Relaxed structures: InGa6AlN8

Biaxial strain was applied to InGa6AlN8 in the (001) plane. Positive strain is tensile. The atoms and the rest of the lattice relaxed, so that the only stress is the imposed one.

InGa6AlN8 (P-42m), -2.4% biaxial strain in the (001) plane, relaxed in PBE (Quantum ESPRESSO):
{"group": "P-42m", "cell": {"a": 4.483, "c": 9.401}, "sites": [["Al", "1c", 0, 0, 0.5], ["Ga", "1b", 0.5, 0.5, 0.5], ["Ga", "1d", 0.5, 0.5, 0], ["Ga", "4m", 0, 0.5, 0.2583], ["In", "1a", 0, 0, 0], ["N", "4n", 0.2424, 0.2424, 0.3819], ["N", "4n", 0.2662, 0.2662, 0.8637]]}

InGa6AlN8 (P-42m), -1.2% biaxial strain in the (001) plane, relaxed in PBE (Quantum ESPRESSO):
{"group": "P-42m", "cell": {"a": 4.538, "c": 9.285}, "sites": [["Al", "1c", 0, 0, 0.5], ["Ga", "1b", 0.5, 0.5, 0.5], ["Ga", "1d", 0.5, 0.5, 0], ["Ga", "4m", 0, 0.5, 0.2585], ["In", "1a", 0, 0, 0], ["N", "4n", 0.2424, 0.2424, 0.382], ["N", "4n", 0.2662, 0.2662, 0.8635]]}

InGa6AlN8 (P-42m), +1.2% biaxial strain in the (001) plane, relaxed in PBE (Quantum ESPRESSO):
{"group": "P-42m", "cell": {"a": 4.648, "c": 9.047}, "sites": [["Al", "1c", 0, 0, 0.5], ["Ga", "1b", 0.5, 0.5, 0.5], ["Ga", "1d", 0.5, 0.5, 0], ["Ga", "4m", 0, 0.5, 0.259], ["In", "1a", 0, 0, 0], ["N", "4n", 0.2424, 0.2424, 0.3825], ["N", "4n", 0.266, 0.266, 0.8632]]}

InGa6AlN8 (P-42m), +2.4% biaxial strain in the (001) plane, relaxed in PBE (Quantum ESPRESSO):
{"group": "P-42m", "cell": {"a": 4.703, "c": 8.926}, "sites": [["Al", "1c", 0, 0, 0.5], ["Ga", "1b", 0.5, 0.5, 0.5], ["Ga", "1d", 0.5, 0.5, 0], ["Ga", "4m", 0, 0.5, 0.2592], ["In", "1a", 0, 0, 0], ["N", "4n", 0.2424, 0.2424, 0.3827], ["N", "4n", 0.2659, 0.2659, 0.8631]]}

InGa6AlN8 (P-42m), +2.4% biaxial strain in the (001) plane, other dimensions held, relaxed in PBE (Quantum ESPRESSO):
{"group": "P-42m", "cell": {"a": 4.703, "c": 9.169}, "sites": [["Al", "1c", 0, 0, 0.5], ["Ga", "1b", 0.5, 0.5, 0.5], ["Ga", "1d", 0.5, 0.5, 0], ["Ga", "4m", 0, 0.5, 0.2588], ["In", "1a", 0, 0, 0], ["N", "4n", 0.2423, 0.2423, 0.3824], ["N", "4n", 0.2657, 0.2657, 0.8635]]}
